Relaxed structures: Bi

In pure Bi, every Bi atom was replaced by In or Sb. Each began in the structure of Bi, and the atoms and the lattice relaxed within its symmetry.

Bi (R-3m), relaxed in revPBE (Quantum ESPRESSO):
{"group": "R-3m", "cell": {"a": 4.616, "c": 12.411}, "sites": [["Bi", "6c", 0, 0, 0.2324]]}

In (R-3m), relaxed in PBE (VASP):
{"group": "R-3m", "cell": {"a": 3.487, "c": 7.872}, "sites": [["In", "3b", 0, 0, 0.5]]}

In (R-3m), relaxed in revPBE (Quantum ESPRESSO):
{"group": "R-3m", "cell": {"a": 3.53, "c": 7.983}, "sites": [["In", "3b", 0, 0, 0.5]]}

In (R-3m), relaxed in LDA (SIESTA):
{"group": "R-3m", "cell": {"a": 3.368, "c": 7.573}, "sites": [["In", "3b", 0, 0, 0.5]]}
